Relaxed structures: SiC

In SiC, one Si atom in 36 (3-fold site) was replaced by B, P or Ga. All runs used one cell of 72 atoms, in which the atoms and the lattice relaxed.

SiC (C2/m), relaxed in r2SCAN+D4:
{"group": "C2/m", "cell": {"a": 10.117, "b": 3.088, "c": 5.576, "beta": 99.29}, "sites": [["C", "4i", 0.081, 0, 0.0229], ["C", "4i", 0.1498, 0, 0.7834], ["Si", "4i", 0.1106, 0.5, 0.5855], ["Si", "4i", 0.1592, 0.5, 0.1936]]}

B substituting for Si (3-fold site) in SiC (C2/m), 1 in 36, relaxed in r2SCAN:
72
Lattice="0 -9.2158 0 -5.9532 -4.6079 5.4922 -9.2026 0 -5.5417" pbc="T T T"
Si -7.757 -7.683 -4.455
Si -7.756 -4.608 -4.468
Si -7.757 -1.533 -4.455
Si -10.676 -10.746 -3.252
Si -10.676 -7.686 -3.252
Si -10.706 -4.608 -3.26
Si -5.645 -6.146 -3.244
Si -5.645 -3.069 -3.244
Si -5.729 -9.216 -3.078
Si -8.581 -7.711 -2.297
Si -8.618 -4.608 -2.318
Si -8.581 -1.505 -2.297
C -13.445 -10.751 -1.229
C -8.252 -9.216 -1.201
C -13.445 -7.681 -1.229
C -3.348 -7.685 -1.209
C -8.405 -6.145 -1.22
C -13.449 -4.608 -1.231
C -3.346 -4.608 -1.202
C -8.405 -3.071 -1.22
C -3.348 -1.531 -1.209
Si -11.534 -10.757 -1.101
Si -11.534 -7.674 -1.101
Si -6.497 -6.181 -1.095
Si -11.543 -4.608 -1.089
Si -6.497 -3.035 -1.095
B -6.5 -9.216 -1.025
C -5.893 -10.647 -0.196
C -10.865 -9.216 -0.166
C -5.893 -7.785 -0.196
C -10.897 -12.296 -0.126
C -0.792 -9.216 -0.125
C -10.897 -6.136 -0.126
C -0.793 -6.145 -0.122
C -5.849 -4.608 -0.145
C -0.793 -3.07 -0.122
C -14.364 -10.753 0.073
C -9.266 -9.216 0.079
C -14.364 -7.679 0.073
C -4.297 -7.703 0.075
C -9.31 -6.143 0.091
C -14.365 -4.608 0.071
C -4.266 -4.608 0.1
C -9.31 -3.072 0.091
C -4.297 -1.513 0.075
Si -8.651 -10.745 1.036
Si -3.623 -9.216 1.043
Si -8.651 -7.686 1.036
Si -3.632 -6.163 1.043
Si -8.667 -4.608 1.05
Si -3.632 -3.052 1.043
C -6.754 -10.739 1.14
C -11.796 -9.216 1.141
C -6.754 -7.692 1.14
C -11.814 -12.304 1.182
C -1.713 -9.216 1.179
C -1.714 -6.152 1.18
C -11.814 -6.127 1.182
C -6.755 -4.608 1.163
C -1.714 -3.064 1.18
Si -6.534 -12.276 2.249
Si -6.534 -6.156 2.249
Si -6.54 -9.216 2.252
Si -9.516 -10.754 3.187
Si -4.459 -9.216 3.206
Si -9.516 -7.678 3.187
Si -4.457 -6.146 3.208
Si -9.548 -4.608 3.183
Si -4.457 -3.07 3.208
Si -7.396 -12.288 4.407
Si -7.392 -9.216 4.41
Si -7.396 -6.144 4.407

B substituting for Si (3-fold site) in SiC (C2/m), 1 in 36, relaxed in PBEsol:
72
Lattice="0 -9.1872 0 -5.9063 -4.5936 5.4853 -9.1602 0 -5.5674" pbc="T T T"
Si -7.723 -7.659 -4.474
Si -7.72 -4.594 -4.488
Si -7.723 -1.528 -4.474
Si -10.628 -10.712 -3.287
Si -10.628 -7.663 -3.287
Si -5.628 -6.126 -3.269
Si -10.662 -4.594 -3.297
Si -5.628 -3.061 -3.269
Si -5.72 -9.187 -3.093
Si -8.525 -7.69 -2.307
Si -8.565 -4.594 -2.332
Si -8.525 -1.497 -2.307
C -13.376 -10.718 -1.239
C -8.203 -9.187 -1.195
C -13.376 -7.657 -1.239
C -3.342 -7.662 -1.201
C -8.368 -6.125 -1.222
C -13.381 -4.594 -1.243
C -3.337 -4.594 -1.192
C -8.368 -3.062 -1.222
C -3.342 -1.525 -1.201
Si -11.464 -10.725 -1.128
Si -11.464 -7.649 -1.128
Si -6.458 -6.163 -1.111
Si -11.474 -4.594 -1.117
Si -6.458 -3.025 -1.111
B -6.465 -9.187 -1.025
C -5.853 -10.605 -0.21
C -10.784 -9.187 -0.189
C -5.853 -7.77 -0.21
C -5.806 -4.594 -0.156
C -10.824 -12.259 -0.142
C -0.778 -9.187 -0.124
C -10.824 -6.115 -0.142
C -0.779 -6.127 -0.121
C -0.779 -3.06 -0.121
C -14.289 -10.72 0.039
C -14.289 -7.654 0.039
C -14.29 -4.594 0.036
C -9.215 -9.187 0.055
C -4.286 -7.681 0.059
C -9.264 -6.124 0.068
C -4.249 -4.594 0.088
C -9.264 -3.063 0.068
C -4.286 -1.506 0.059
Si -8.601 -10.713 1.022
Si -3.603 -9.187 1.037
Si -8.601 -7.661 1.022
Si -3.614 -6.147 1.035
Si -8.613 -4.594 1.035
Si -3.614 -3.04 1.035
C -11.732 -12.269 1.143
C -6.704 -10.706 1.108
C -11.71 -9.187 1.094
C -6.704 -7.669 1.108
C -11.732 -6.105 1.143
C -6.702 -4.594 1.133
C -1.692 -9.187 1.157
C -1.694 -6.134 1.158
C -1.694 -3.053 1.158
Si -6.495 -12.237 2.227
Si -6.504 -9.187 2.232
Si -6.495 -6.138 2.227
Si -9.446 -10.72 3.18
Si -4.414 -9.187 3.209
Si -9.446 -7.654 3.18
Si -4.412 -6.128 3.21
Si -9.48 -4.594 3.171
Si -4.412 -3.06 3.21
Si -7.341 -12.25 4.391
Si -7.336 -9.187 4.397
Si -7.341 -6.125 4.391

B substituting for Si (3-fold site) in SiC (C2/m), 1 in 36, relaxed in r2SCAN+D4:
72
Lattice="0 -9.1935 0 -5.938 -4.5968 5.4806 -9.179 0 -5.5298" pbc="T T T"
Si -7.737 -4.597 -4.456
Si -7.738 -7.664 -4.444
Si -7.738 -1.529 -4.444
Si -10.679 -4.597 -3.254
Si -10.649 -10.72 -3.246
Si -10.649 -7.667 -3.246
Si -5.63 -6.131 -3.238
Si -5.63 -3.062 -3.238
Si -5.715 -9.194 -3.071
Si -8.558 -7.693 -2.291
Si -8.595 -4.597 -2.312
Si -8.558 -1.501 -2.291
C -13.41 -10.725 -1.225
C -8.231 -9.194 -1.198
C -13.41 -7.662 -1.225
C -3.34 -7.666 -1.205
C -8.384 -6.13 -1.216
C -13.415 -4.597 -1.228
C -3.337 -4.597 -1.199
C -8.384 -3.064 -1.216
C -3.34 -1.527 -1.205
Si -11.503 -10.732 -1.1
Si -11.503 -7.655 -1.1
Si -6.48 -6.166 -1.095
Si -11.512 -4.597 -1.089
Si -6.48 -3.028 -1.095
B -6.483 -9.194 -1.025
C -5.877 -10.621 -0.197
C -10.836 -9.194 -0.167
C -5.877 -7.766 -0.197
C -10.869 -12.266 -0.126
C -0.789 -9.194 -0.126
C -10.869 -6.121 -0.126
C -0.79 -6.131 -0.123
C -5.834 -4.597 -0.146
C -0.79 -3.063 -0.123
C -14.328 -10.727 0.074
C -9.243 -9.194 0.08
C -14.328 -7.66 0.074
C -4.287 -7.684 0.076
C -9.286 -6.129 0.093
C -14.328 -4.597 0.072
C -4.255 -4.597 0.101
C -9.286 -3.065 0.093
C -4.287 -1.509 0.076
Si -8.629 -10.72 1.035
Si -3.614 -9.194 1.043
Si -8.629 -7.668 1.035
Si -3.623 -6.149 1.042
Si -8.645 -4.597 1.049
Si -3.623 -3.045 1.042
C -6.737 -10.713 1.137
C -11.765 -9.194 1.137
C -6.737 -7.674 1.137
C -11.784 -12.275 1.179
C -1.709 -9.194 1.175
C -11.784 -6.112 1.179
C -1.709 -6.137 1.177
C -6.738 -4.597 1.16
C -1.709 -3.056 1.177
Si -6.517 -12.246 2.244
Si -6.524 -9.194 2.246
Si -6.517 -6.141 2.244
Si -9.491 -10.728 3.181
Si -4.446 -9.194 3.201
Si -9.491 -7.659 3.181
Si -4.445 -6.131 3.202
Si -9.524 -4.597 3.177
Si -4.445 -3.062 3.202
Si -7.376 -12.258 4.395
Si -7.372 -9.194 4.399
Si -7.376 -6.129 4.395

P substituting for Si (3-fold site) in SiC (C2/m), 1 in 36, relaxed in r2SCAN:
72
Lattice="0 -9.2556 0 -5.9557 -4.6278 5.5148 -9.2006 0 -5.5583" pbc="T T T"
Si -7.773 -7.716 -4.488
Si -7.763 -4.628 -4.485
Si -7.773 -1.54 -4.488
Si -10.707 -10.792 -3.262
Si -10.707 -7.719 -3.262
Si -5.642 -6.163 -3.25
Si -10.709 -4.628 -3.267
Si -5.642 -3.093 -3.25
Si -5.63 -9.256 -3.231
Si -8.604 -7.701 -2.332
Si -8.614 -4.628 -2.33
Si -8.604 -1.554 -2.332
C -13.444 -10.798 -1.234
C -8.349 -9.256 -1.225
C -13.444 -7.713 -1.234
C -3.348 -7.713 -1.213
C -8.408 -6.168 -1.221
C -13.45 -4.628 -1.238
C -3.344 -4.628 -1.206
C -8.408 -3.087 -1.221
C -3.348 -1.543 -1.213
Si -11.533 -10.802 -1.096
P -6.483 -9.256 -1.101
Si -11.533 -7.709 -1.096
Si -6.501 -6.161 -1.108
Si -11.539 -4.628 -1.098
Si -6.501 -3.094 -1.108
C -10.879 -9.256 -0.165
C -10.906 -12.347 -0.138
C -5.867 -10.779 -0.146
C -0.8 -9.256 -0.129
C -5.867 -7.732 -0.146
C -10.906 -6.164 -0.138
C -0.798 -6.171 -0.124
C -5.851 -4.628 -0.134
C -0.798 -3.085 -0.124
C -14.356 -10.798 0.083
C -9.271 -9.256 0.099
C -14.356 -7.713 0.083
C -4.267 -7.725 0.097
C -9.307 -6.169 0.102
C -14.361 -4.628 0.078
C -4.254 -4.628 0.111
C -9.307 -3.086 0.102
C -4.267 -1.53 0.097
Si -8.666 -4.628 1.043
Si -8.669 -10.803 1.053
Si -3.622 -9.256 1.064
Si -8.669 -7.708 1.053
Si -3.628 -6.175 1.06
Si -3.628 -3.081 1.06
C -11.821 -12.342 1.186
C -6.76 -10.791 1.173
C -11.798 -9.256 1.156
C -1.712 -9.256 1.188
C -6.76 -7.72 1.173
C -11.821 -6.17 1.186
C -1.711 -6.177 1.192
C -6.758 -4.628 1.183
C -1.711 -3.079 1.192
Si -6.544 -12.338 2.276
Si -6.545 -9.256 2.285
Si -6.544 -6.173 2.276
Si -9.509 -10.795 3.208
Si -4.452 -9.256 3.225
Si -9.509 -7.716 3.208
Si -4.455 -6.173 3.223
Si -9.499 -4.628 3.208
Si -4.455 -3.082 3.223
Si -7.388 -12.338 4.439
Si -7.387 -9.256 4.444
Si -7.388 -6.173 4.439

P substituting for Si (3-fold site) in SiC (C2/m), 1 in 36, relaxed in PBEsol:
72
Lattice="0 -9.2317 0 -5.906 -4.6159 5.5061 -9.1566 0 -5.5849" pbc="T T T"
Si -7.738 -7.697 -4.508
Si -7.727 -4.616 -4.506
Si -7.738 -1.535 -4.508
Si -10.659 -10.764 -3.3
Si -5.614 -9.232 -3.252
Si -10.659 -7.7 -3.3
Si -5.624 -6.145 -3.276
Si -10.662 -4.616 -3.305
Si -5.624 -3.086 -3.276
Si -8.548 -7.683 -2.343
Si -8.559 -4.616 -2.343
Si -8.548 -1.549 -2.343
C -13.379 -4.616 -1.253
C -13.373 -10.77 -1.247
C -8.305 -9.232 -1.223
C -13.373 -7.693 -1.247
C -3.339 -7.693 -1.204
C -8.369 -6.152 -1.223
C -3.334 -4.616 -1.196
C -8.369 -3.079 -1.223
C -3.339 -1.539 -1.204
Si -11.46 -10.774 -1.124
P -6.444 -9.232 -1.115
Si -11.46 -7.689 -1.124
Si -6.46 -6.145 -1.125
Si -11.467 -4.616 -1.126
Si -6.46 -3.086 -1.125
C -10.829 -12.316 -0.157
C -5.823 -10.748 -0.159
C -10.798 -9.232 -0.188
C -5.823 -7.715 -0.159
C -10.829 -6.147 -0.157
C -0.786 -9.232 -0.128
C -0.782 -6.155 -0.122
C -5.804 -4.616 -0.143
C -0.782 -3.076 -0.122
C -14.277 -10.77 0.046
C -14.277 -7.693 0.046
C -14.282 -4.616 0.04
C -9.221 -9.232 0.074
C -4.252 -7.706 0.081
C -9.26 -6.153 0.077
C -4.236 -4.616 0.098
C -9.26 -3.079 0.077
C -4.252 -1.526 0.081
Si -8.617 -10.776 1.037
Si -8.617 -7.687 1.037
Si -8.611 -4.616 1.024
C -11.736 -12.31 1.141
C -6.708 -10.763 1.14
C -11.711 -9.232 1.109
Si -3.602 -9.232 1.057
C -6.708 -7.7 1.14
C -11.736 -6.154 1.141
Si -3.607 -6.161 1.053
Si -3.607 -3.071 1.053
C -1.69 -9.232 1.165
C -1.689 -6.162 1.17
C -6.703 -4.616 1.15
C -1.689 -3.07 1.17
Si -6.506 -12.305 2.253
Si -6.508 -9.232 2.262
Si -6.506 -6.158 2.253
Si -9.434 -10.767 3.199
Si -4.407 -9.232 3.227
Si -9.434 -7.697 3.199
Si -4.41 -6.158 3.225
Si -9.423 -4.616 3.196
Si -4.41 -3.074 3.225
Si -7.329 -12.306 4.424
Si -7.327 -9.232 4.431
Si -7.329 -6.158 4.424

P substituting for Si (3-fold site) in SiC (C2/m), 1 in 36, relaxed in r2SCAN+D4:
72
Lattice="0 -9.2329 0 -5.9398 -4.6165 5.5025 -9.1762 0 -5.5461" pbc="T T T"
Si -7.753 -7.697 -4.476
Si -7.743 -4.616 -4.474
Si -7.753 -1.536 -4.476
Si -10.679 -10.766 -3.256
Si -10.679 -7.7 -3.256
Si -10.682 -4.616 -3.261
Si -5.615 -9.233 -3.224
Si -5.628 -6.147 -3.244
Si -5.628 -3.085 -3.244
Si -8.581 -7.682 -2.325
Si -8.591 -4.616 -2.324
Si -8.581 -1.55 -2.325
C -13.409 -10.771 -1.23
C -8.326 -9.233 -1.221
C -13.409 -7.694 -1.23
C -3.339 -7.694 -1.209
C -8.386 -6.153 -1.217
C -13.414 -4.616 -1.235
C -3.335 -4.616 -1.203
C -8.386 -3.08 -1.217
C -3.339 -1.539 -1.209
Si -11.502 -10.775 -1.096
P -6.465 -9.233 -1.1
Si -11.502 -7.69 -1.096
Si -6.483 -6.146 -1.107
Si -11.508 -4.616 -1.098
Si -6.483 -3.087 -1.107
C -10.849 -9.233 -0.166
C -10.876 -12.317 -0.138
C -5.851 -10.752 -0.148
C -0.797 -9.233 -0.13
C -5.851 -7.714 -0.148
C -0.795 -6.156 -0.124
C -10.876 -6.149 -0.138
C -5.835 -4.616 -0.134
C -0.795 -3.077 -0.124
C -14.319 -10.771 0.084
C -9.247 -9.233 0.1
C -14.319 -7.695 0.084
C -4.257 -7.706 0.097
C -9.283 -6.154 0.103
C -14.323 -4.616 0.079
C -4.243 -4.616 0.112
C -9.283 -3.079 0.103
C -4.257 -1.526 0.097
Si -8.643 -4.616 1.042
Si -8.647 -10.777 1.052
Si -3.614 -9.233 1.063
Si -8.647 -7.689 1.052
Si -3.619 -6.16 1.059
Si -3.619 -3.073 1.059
C -11.789 -12.312 1.182
C -6.742 -10.765 1.169
C -11.766 -9.233 1.152
C -1.708 -9.233 1.184
C -6.742 -7.701 1.169
C -11.789 -6.154 1.182
C -1.706 -6.162 1.188
C -6.74 -4.616 1.18
C -1.706 -3.071 1.188
Si -6.527 -12.308 2.27
Si -6.528 -9.233 2.279
Si -6.527 -6.158 2.27
Si -9.483 -10.769 3.202
Si -4.439 -9.233 3.219
Si -9.483 -7.697 3.202
Si -4.442 -6.158 3.217
Si -9.473 -4.616 3.202
Si -4.442 -3.075 3.217
Si -7.367 -12.307 4.427
Si -7.367 -9.233 4.433
Si -7.367 -6.158 4.427

Ga substituting for Si (3-fold site) in SiC (C2/m), 1 in 36, relaxed in r2SCAN:
72
Lattice="0 -9.2705 0 -5.9795 -4.6352 5.5153 -9.2438 0 -5.5655" pbc="T T T"
Si -7.799 -7.726 -4.488
Si -7.81 -4.635 -4.49
Si -7.799 -1.545 -4.488
Si -10.74 -10.824 -3.277
Si -5.662 -9.27 -3.315
Si -10.74 -7.717 -3.277
Si -5.666 -6.191 -3.265
Si -10.73 -4.635 -3.271
Si -5.666 -3.08 -3.265
Si -8.661 -7.731 -2.326
Si -8.64 -4.635 -2.32
Si -8.661 -1.54 -2.326
C -8.547 -9.27 -1.252
C -13.511 -10.816 -1.245
C -13.511 -7.725 -1.245
C -3.369 -7.724 -1.2
C -8.422 -6.185 -1.225
C -13.505 -4.635 -1.239
C -3.364 -4.635 -1.213
C -8.422 -3.086 -1.225
C -3.369 -1.546 -1.2
Si -11.593 -10.81 -1.115
Ga -6.515 -9.27 -1.141
Si -11.593 -7.731 -1.115
Si -6.51 -6.192 -1.094
Si -11.586 -4.635 -1.116
Si -6.51 -3.079 -1.094
C -10.941 -12.352 -0.181
C -10.941 -6.189 -0.181
C -5.834 -10.879 -0.077
C -10.976 -9.27 -0.141
C -0.801 -9.27 -0.119
C -5.834 -7.662 -0.077
C -0.803 -6.18 -0.126
C -5.862 -4.635 -0.133
C -0.803 -3.091 -0.126
C -14.425 -10.817 0.074
C -9.382 -9.27 0.081
C -14.425 -7.724 0.074
C -4.274 -7.713 0.121
C -9.344 -6.183 0.084
C -14.421 -4.635 0.078
C -4.283 -4.635 0.097
C -9.344 -3.088 0.084
C -4.274 -1.557 0.121
Si -8.699 -10.81 1.03
Si -8.699 -7.731 1.03
Si -8.71 -4.635 1.044
C -11.856 -12.355 1.128
Si -3.621 -9.27 1.078
C -11.856 -6.186 1.128
Si -3.616 -6.169 1.076
Si -3.616 -3.101 1.076
C -6.773 -10.826 1.182
C -11.881 -9.27 1.172
C -1.708 -9.27 1.198
C -6.773 -7.715 1.182
C -1.713 -6.171 1.191
C -6.785 -4.635 1.165
C -1.713 -3.1 1.191
Si -6.578 -12.37 2.293
Si -6.569 -9.27 2.279
Si -6.578 -6.171 2.293
Si -9.556 -10.817 3.199
Si -4.486 -9.27 3.229
Si -9.556 -7.723 3.199
Si -4.487 -6.177 3.23
Si -9.572 -4.635 3.204
Si -4.487 -3.094 3.23
Si -7.43 -12.365 4.449
Si -7.425 -9.27 4.439
Si -7.43 -6.176 4.449

Ga substituting for Si (3-fold site) in SiC (C2/m), 1 in 36, relaxed in PBEsol:
72
Lattice="0 -9.2392 0 -5.9319 -4.6196 5.508 -9.2049 0 -5.5958" pbc="T T T"
Si -7.766 -7.698 -4.509
Si -7.778 -4.62 -4.511
Si -7.766 -1.541 -4.509
Si -10.693 -10.789 -3.317
Si -5.646 -9.239 -3.341
Si -10.693 -7.689 -3.317
Si -5.652 -6.171 -3.289
Si -10.682 -4.62 -3.311
Si -5.652 -3.068 -3.289
Si -8.61 -7.703 -2.342
Si -8.586 -4.62 -2.335
Si -8.61 -1.536 -2.342
C -13.448 -10.78 -1.261
C -8.507 -9.239 -1.26
C -13.448 -7.699 -1.261
C -13.44 -4.62 -1.253
Ga -6.475 -9.239 -1.152
C -3.359 -7.698 -1.19
C -8.385 -6.165 -1.229
C -3.357 -4.62 -1.204
C -8.385 -3.075 -1.229
C -3.359 -1.541 -1.19
Si -11.529 -10.773 -1.15
Si -11.529 -7.705 -1.15
Si -6.472 -6.171 -1.109
Si -11.521 -4.62 -1.15
Si -6.472 -3.068 -1.109
C -10.867 -12.31 -0.204
C -10.905 -9.239 -0.162
C -10.867 -6.168 -0.204
C -5.794 -10.841 -0.091
C -0.783 -9.239 -0.114
C -5.794 -7.638 -0.091
C -0.787 -6.159 -0.123
C -5.823 -4.62 -0.148
C -0.787 -3.081 -0.123
C -14.354 -10.78 0.032
C -14.354 -7.698 0.032
C -14.349 -4.62 0.038
C -9.341 -9.239 0.054
C -4.255 -7.688 0.108
C -9.302 -6.162 0.055
C -4.268 -4.62 0.082
C -9.302 -3.077 0.055
C -4.255 -1.551 0.108
Si -8.649 -10.773 1.013
Si -8.649 -7.705 1.013
Si -8.663 -4.62 1.027
C -11.776 -12.313 1.079
C -11.801 -9.239 1.127
Si -3.599 -9.239 1.07
C -11.776 -6.165 1.079
Si -3.595 -6.147 1.068
C -6.739 -4.62 1.131
Si -3.595 -3.092 1.068
C -6.725 -10.79 1.151
C -1.685 -9.239 1.178
C -6.725 -7.689 1.151
C -1.69 -6.149 1.169
C -1.69 -3.09 1.169
Si -6.546 -12.33 2.27
Si -6.538 -9.239 2.257
Si -6.546 -6.149 2.27
Si -9.485 -10.782 3.19
Si -4.446 -9.239 3.228
Si -9.485 -7.697 3.19
Si -4.446 -6.155 3.23
Si -9.502 -4.62 3.196
Si -4.446 -3.084 3.23
Si -7.373 -12.324 4.434
Si -7.37 -9.239 4.424
Si -7.373 -6.154 4.434

Ga substituting for Si (3-fold site) in SiC (C2/m), 1 in 36, relaxed in r2SCAN+D4:
72
Lattice="0 -9.2478 0 -5.9641 -4.6239 5.5037 -9.2197 0 -5.5534" pbc="T T T"
Si -7.779 -7.707 -4.476
Si -7.79 -4.624 -4.478
Si -7.779 -1.541 -4.476
Si -10.713 -10.798 -3.271
Si -5.647 -9.248 -3.309
Si -10.713 -7.698 -3.271
Si -5.652 -6.176 -3.258
Si -10.702 -4.624 -3.264
Si -5.652 -3.072 -3.258
Si -8.638 -7.712 -2.32
Si -8.617 -4.624 -2.314
Si -8.638 -1.536 -2.32
C -13.476 -10.79 -1.241
C -8.524 -9.248 -1.249
C -13.476 -7.706 -1.241
C -3.36 -7.705 -1.196
C -8.4 -6.17 -1.221
C -13.469 -4.624 -1.235
C -3.355 -4.624 -1.209
C -8.4 -3.078 -1.221
C -3.36 -1.542 -1.196
Si -11.562 -10.784 -1.114
Ga -6.496 -9.248 -1.141
Si -11.562 -7.712 -1.114
Si -6.493 -6.177 -1.093
Si -11.555 -4.624 -1.115
Si -6.493 -3.071 -1.093
C -10.912 -12.322 -0.182
C -10.912 -6.173 -0.182
C -5.819 -10.852 -0.078
C -10.947 -9.248 -0.142
C -0.798 -9.248 -0.119
C -5.819 -7.643 -0.078
C -0.8 -6.164 -0.127
C -5.846 -4.624 -0.133
C -0.8 -3.083 -0.127
C -14.388 -10.79 0.075
C -9.358 -9.248 0.082
C -14.388 -7.705 0.075
C -4.264 -7.694 0.122
C -9.32 -6.167 0.085
C -14.385 -4.624 0.079
C -4.272 -4.624 0.098
C -9.32 -3.08 0.085
C -4.264 -1.553 0.122
Si -8.677 -10.784 1.03
Si -8.677 -7.712 1.03
Si -8.688 -4.624 1.044
C -11.825 -12.325 1.124
Si -3.612 -9.248 1.077
C -11.825 -6.171 1.124
Si -3.607 -6.154 1.075
Si -3.607 -3.094 1.075
C -6.755 -10.799 1.179
C -11.85 -9.248 1.169
C -1.704 -9.248 1.195
C -6.755 -7.696 1.179
C -1.708 -6.156 1.188
C -6.768 -4.624 1.162
C -1.708 -3.092 1.188
Si -6.562 -12.34 2.287
Si -6.553 -9.248 2.274
Si -6.562 -6.156 2.287
Si -9.531 -10.791 3.194
Si -4.474 -9.248 3.223
Si -9.531 -7.705 3.194
Si -4.475 -6.161 3.224
Si -9.547 -4.624 3.198
Si -4.475 -3.086 3.224
Si -7.41 -12.335 4.438
Si -7.405 -9.248 4.428
Si -7.41 -6.16 4.438
